Relaxed structures: Ga2InB3N6

In Ga2InB3N6 at 3 GPa, every N atom was replaced by P, As or Sb. Each began in the structure of Ga2InB3N6, and the atoms and the lattice relaxed at 3 GPa within its symmetry.

Ga2InB3N6 (R3), at 3 GPa, relaxed in r2SCAN+rVV10 (VASP):
{"group": "R3", "cell": {"a": 4.979, "c": 18.275}, "sites": [["B", "3a", 0, 0, 0.2508], ["B", "3a", 0, 0, 0.4159], ["B", "3a", 0, 0, 0.9172], ["Ga", "3a", 0, 0, 0.0776], ["Ga", "3a", 0, 0, 0.7631], ["In", "3a", 0, 0, 0.5691], ["N", "9b", 0.0005, 0.5861, 0.5826], ["N", "9b", 0.0008, 0.2859, 0.4195]]}

Ga2InB3P6 (R3), at 3 GPa, relaxed in rev-vdW-DF2 (VASP):
{"group": "R3", "cell": {"a": 6.135, "c": 17.18}, "sites": [["B", "3a", 0, 0, 0.2338], ["B", "3a", 0, 0, 0.4294], ["B", "3a", 0, 0, 0.8945], ["Ga", "3a", 0, 0, 0.1169], ["Ga", "3a", 0, 0, 0.7678], ["In", "3a", 0, 0, 0.5695], ["P", "9b", 0.0005, 0.563, 0.6065], ["P", "9b", 0.0552, 0.3589, 0.0562]]}

Ga2InB3As6 (R3), at 3 GPa, relaxed in rev-vdW-DF2 (VASP):
{"group": "R3", "cell": {"a": 6.414, "c": 18.134}, "sites": [["As", "9b", 0.0012, 0.5839, 0.6029], ["As", "9b", 0.0465, 0.3586, 0.0602], ["B", "3a", 0, 0, 0.2308], ["B", "3a", 0, 0, 0.4323], ["B", "3a", 0, 0, 0.891], ["Ga", "3a", 0, 0, 0.1189], ["Ga", "3a", 0, 0, 0.773], ["In", "3a", 0, 0, 0.5645]]}

Ga2InB3Sb6 (R3), at 3 GPa, relaxed in rev-vdW-DF2 (VASP):
{"group": "R3", "cell": {"a": 6.906, "c": 19.527}, "sites": [["B", "3a", 0, 0, 0.227], ["B", "3a", 0, 0, 0.4368], ["B", "3a", 0, 0, 0.8876], ["Ga", "3a", 0, 0, 0.123], ["Ga", "3a", 0, 0, 0.7804], ["In", "3a", 0, 0, 0.5557], ["Sb", "9b", 0.0016, 0.6009, 0.6006], ["Sb", "9b", 0.0371, 0.3562, 0.0625]]}

Ga2InB3Sb6 (R3), at 3 GPa, relaxed in r2SCAN+rVV10 (VASP):
{"group": "R3", "cell": {"a": 6.897, "c": 19.326}, "sites": [["B", "3a", 0, 0, 0.1143], ["B", "3a", 0, 0, 0.5607], ["B", "3a", 0, 0, 0.7735], ["Ga", "3a", 0, 0, 0.2232], ["Ga", "3a", 0, 0, 0.8781], ["In", "3a", 0, 0, 0.4403], ["Sb", "9b", 0.018, 0.3102, 0.6031], ["Sb", "9b", 0.0719, 0.737, 0.7336]]}
